Relaxed structures: Sn2Si7C

In Sn2Si7C, every Sn atom was replaced by Ge or Pb. Each began in the structure of Sn2Si7C, and the atoms and the lattice relaxed within its symmetry.

Sn2Si7C (R3m), relaxed in PBEsol (VASP):
{"group": "R3m", "cell": {"a": 3.847, "c": 47.76}, "sites": [["C", "3a", 0, 0, 0.2538], ["Si", "3a", 0, 0, 0.1035], ["Si", "3a", 0, 0, 0.2935], ["Si", "3a", 0, 0, 0.453], ["Si", "3a", 0, 0, 0.5023], ["Si", "3a", 0, 0, 0.6437], ["Si", "3a", 0, 0, 0.6924], ["Si", "3a", 0, 0, 0.8519], ["Sn", "3a", 0, 0, 0.0495], ["Sn", "3a", 0, 0, 0.9065]]}

Ge2Si7C (R3m), relaxed in r2SCAN (VASP):
{"group": "R3m", "cell": {"a": 3.756, "c": 46.06}, "sites": [["C", "3a", 0, 0, 0.2524], ["Ge", "3a", 0, 0, 0.0485], ["Ge", "3a", 0, 0, 0.9058], ["Si", "3a", 0, 0, 0.1004], ["Si", "3a", 0, 0, 0.2937], ["Si", "3a", 0, 0, 0.4515], ["Si", "3a", 0, 0, 0.5026], ["Si", "3a", 0, 0, 0.6454], ["Si", "3a", 0, 0, 0.6962], ["Si", "3a", 0, 0, 0.8536]]}

Ge2Si7C (R3m), relaxed in PBEsol (VASP):
{"group": "R3m", "cell": {"a": 3.748, "c": 46.07}, "sites": [["C", "3a", 0, 0, 0.2522], ["Ge", "3a", 0, 0, 0.0486], ["Ge", "3a", 0, 0, 0.906], ["Si", "3a", 0, 0, 0.1004], ["Si", "3a", 0, 0, 0.2934], ["Si", "3a", 0, 0, 0.4516], ["Si", "3a", 0, 0, 0.5027], ["Si", "3a", 0, 0, 0.6453], ["Si", "3a", 0, 0, 0.6961], ["Si", "3a", 0, 0, 0.8538]]}

Pb2Si7C (R3m), relaxed in PBEsol (VASP):
{"group": "R3m", "cell": {"a": 3.896, "c": 48.517}, "sites": [["C", "3a", 0, 0, 0.255], ["Pb", "3a", 0, 0, 0.05], ["Pb", "3a", 0, 0, 0.9061], ["Si", "3a", 0, 0, 0.1047], ["Si", "3a", 0, 0, 0.2937], ["Si", "3a", 0, 0, 0.4532], ["Si", "3a", 0, 0, 0.5019], ["Si", "3a", 0, 0, 0.6435], ["Si", "3a", 0, 0, 0.6914], ["Si", "3a", 0, 0, 0.8505]]}

Pb2Si7C (R3m), held on the lattice of Sn2Si7C, relaxed in r2SCAN (VASP):
{"group": "R3m", "cell": {"a": 3.863, "c": 47.762}, "sites": [["C", "3a", 0, 0, 0.2548], ["Pb", "3a", 0, 0, 0.0502], ["Pb", "3a", 0, 0, 0.9058], ["Si", "3a", 0, 0, 0.1048], ["Si", "3a", 0, 0, 0.2939], ["Si", "3a", 0, 0, 0.4531], ["Si", "3a", 0, 0, 0.5019], ["Si", "3a", 0, 0, 0.6436], ["Si", "3a", 0, 0, 0.6917], ["Si", "3a", 0, 0, 0.8502]]}

Pb2Si7C (R3m), held on the lattice of Sn2Si7C, relaxed in PBEsol (VASP):
{"group": "R3m", "cell": {"a": 3.847, "c": 47.76}, "sites": [["C", "3a", 0, 0, 0.7454], ["Pb", "3a", 0, 0, 0.0943], ["Pb", "3a", 0, 0, 0.9496], ["Si", "3a", 0, 0, 0.1496], ["Si", "3a", 0, 0, 0.3085], ["Si", "3a", 0, 0, 0.3565], ["Si", "3a", 0, 0, 0.498], ["Si", "3a", 0, 0, 0.5468], ["Si", "3a", 0, 0, 0.7063], ["Si", "3a", 0, 0, 0.8951]]}
